Relaxed structures: Ta2AsP

The As and P atoms of Ta2AsP were arranged in different patterns on the sites that they share. All patterns used one cell of 12 atoms with 6 of these sites, and the atoms and the lattice relaxed.

Ta2AsP (Imm2), Imm2 order with 17% unlike pairs, relaxed in r2SCAN (VASP):
{"group": "Imm2", "cell": {"a": 3.374, "b": 3.387, "c": 34.812}, "sites": [["As", "2a", 0, 0, 0.197], ["As", "2a", 0, 0, 0.5252], ["As", "2b", 0, 0.5, 0.111], ["P", "2a", 0, 0, 0.8612], ["P", "2b", 0, 0.5, 0.4419], ["P", "2b", 0, 0.5, 0.7803], ["Ta", "2a", 0, 0, 0.3347], ["Ta", "2a", 0, 0, 0.668], ["Ta", "2a", 0, 0, 0.9958], ["Ta", "2b", 0, 0.5, 0.2542], ["Ta", "2b", 0, 0.5, 0.582], ["Ta", "2b", 0, 0.5, 0.9154]]}

Ta2AsP (Imm2), Imm2 order with 17% unlike pairs, relaxed in PBEsol (VASP):
{"group": "Imm2", "cell": {"a": 3.361, "b": 3.375, "c": 34.433}, "sites": [["As", "2a", 0, 0, 0.197], ["As", "2a", 0, 0, 0.525], ["As", "2b", 0, 0.5, 0.1109], ["P", "2a", 0, 0, 0.861], ["P", "2b", 0, 0.5, 0.4417], ["P", "2b", 0, 0.5, 0.7803], ["Ta", "2a", 0, 0, 0.3348], ["Ta", "2a", 0, 0, 0.6681], ["Ta", "2a", 0, 0, 0.9957], ["Ta", "2b", 0, 0.5, 0.2544], ["Ta", "2b", 0, 0.5, 0.582], ["Ta", "2b", 0, 0.5, 0.9154]]}

Ta2AsP (Imm2), Imm2 order with 50% unlike pairs, relaxed in r2SCAN (VASP):
{"group": "Imm2", "cell": {"a": 3.361, "b": 3.401, "c": 11.595}, "sites": [["As", "2a", 0, 0, 0.5747], ["P", "2b", 0, 0.5, 0.3242], ["Ta", "2a", 0, 0, 0.9865], ["Ta", "2b", 0, 0.5, 0.7459]]}

Ta2AsP (Imm2), Imm2 order with 50% unlike pairs, relaxed in PBEsol (VASP):
{"group": "Imm2", "cell": {"a": 3.347, "b": 3.391, "c": 11.466}, "sites": [["As", "2a", 0, 0, 0.5745], ["P", "2b", 0, 0.5, 0.3239], ["Ta", "2a", 0, 0, 0.9867], ["Ta", "2b", 0, 0.5, 0.7463]]}

Ta2AsP (Imm2), Imm2 order with 33% unlike pairs, relaxed in r2SCAN (VASP):
{"group": "Imm2", "cell": {"a": 3.374, "b": 3.387, "c": 34.814}, "sites": [["As", "2a", 0, 0, 0.1924], ["As", "2a", 0, 0, 0.5256], ["As", "2b", 0, 0.5, 0.4398], ["P", "2a", 0, 0, 0.8566], ["P", "2b", 0, 0.5, 0.109], ["P", "2b", 0, 0.5, 0.7756], ["Ta", "2a", 0, 0, 0.33], ["Ta", "2a", 0, 0, 0.6629], ["Ta", "2a", 0, 0, 0.9967], ["Ta", "2b", 0, 0.5, 0.2495], ["Ta", "2b", 0, 0.5, 0.5829], ["Ta", "2b", 0, 0.5, 0.9103]]}

Ta2AsP (Imm2), Imm2 order with 33% unlike pairs, relaxed in PBEsol (VASP):
{"group": "Imm2", "cell": {"a": 3.361, "b": 3.375, "c": 34.43}, "sites": [["As", "2a", 0, 0, 0.1924], ["As", "2a", 0, 0, 0.5256], ["As", "2b", 0, 0.5, 0.4397], ["P", "2a", 0, 0, 0.8564], ["P", "2b", 0, 0.5, 0.1089], ["P", "2b", 0, 0.5, 0.7755], ["Ta", "2a", 0, 0, 0.3301], ["Ta", "2a", 0, 0, 0.663], ["Ta", "2a", 0, 0, 0.9968], ["Ta", "2b", 0, 0.5, 0.2497], ["Ta", "2b", 0, 0.5, 0.583], ["Ta", "2b", 0, 0.5, 0.9103]]}
